Crystal record: MoClI3 (P63mc)

MoClI3 was derived from TiClI3 (Cmc21) by replacing Ti by Hf, then replacing Hf by Mo.

Method
HSE06+D3: hybrid DFT (VASP), gave the structure
G0W0@r2SCAN: many-body GW (VASP), at the HSE06+D3 geometry
r2SCAN+D3(BJ): meta-GGA DFT (VASP), relaxed for itself

Computing times, on virtual CPUs of a shared Intel Xeon server
Method | k-points | One run
HSE06+D3 (VASP) | 2×2×3 | not given
r2SCAN+D3(BJ) (VASP) | 3×3×4 | not given
r2SCAN (VASP) | 3×3×4 | not given
B1WC (VASP) | 2×2×2 | not given
G0W0@r2SCAN (VASP) | 2×2×2 | not given
evGW0@r2SCAN (VASP) | 2×2×2 | not given
PBEsol+DMFT (w2dynamics) | 6×4×4 | 26 min on 8 CPUs
One run is the wall time to compute the 10-atom cell from scratch, at fixed geometry with those k-points, plus any analysis of its bands, orbitals and charges, which differs between methods. Semilocal runs correct the energies, forces and stresses of HSE06+D3 (VASP) for a coarse k-mesh, and a single run's time leaves them out. DMFT's k-points and times are for primitive cells, which can have fewer atoms, and one run covers its bands and all the iterations of its loop.

The G0W0@r2SCAN gap is rough, as its basis and k-mesh aren't fully converged. Spin-orbit coupling is left out of the properties listed below, though the crystal holds I. The formation energy's elemental references include the I2 molecule. HSE06+D3 (VASP): In tests on layered crystals, this functional mostly had a layer's own lattice within 1%, but put the layers 2 to 3% too far apart. The HSE06+D3 k-mesh is coarse, which can put its gap about 0.05 eV off. Bulk MoClI3 was computed with parallel spins. At its relaxed geometry under rev-vdW-DF2, one antiparallel start ends within 15 meV per magnetic atom, so the true order is left open.

Structure
The crystal is hexagonal, P63mc (No. 186), with a = 8.649 Å, c = 6.982 Å. Its sites are Cl 2b (1/3, 2/3, 0.172); Mo 2b (1/3, 2/3, 0.490); I 6c (0.3496, 0.1748, 0.130).

Properties
Property | HSE06+D3 | G0W0@r2SCAN | r2SCAN+D3(BJ)
Band gap (eV) | 1.87 | 2.47 | 0.83
Formation energy (eV/atom) | n/a | n/a | −0.608
Spin moment per atom (μB) | 0.40 | n/a | 0.40
Volume per atom (Å³) | 45.23 | n/a | 41.24
Harmonic-mean electron mass (m_e) | n/a | n/a | 1.008

In HSE06+D3 the conduction edge is mainly Mo d. The self-consistent evGW0@r2SCAN in the program VASP gives a band gap of 2.76 eV. r2SCAN-L in the program VASP has no result, as it failed a test of convergence. Dynamical mean-field theory (PBEsol+DMFT in w2dynamics; U = 3.7 eV and J = 0.53 eV on Mo d; a static U of 4 eV on Cl p and 3 eV on I p) describes the paramagnet at 600 K. Such results depend on U and J, and a gap is typically 0.6 eV off. The paramagnet is an insulator, whose states are 58% Mo d just below the gap and 64% just above. It has a gap of about 1.0 eV and unscreened d moments of up to 1.8 μB.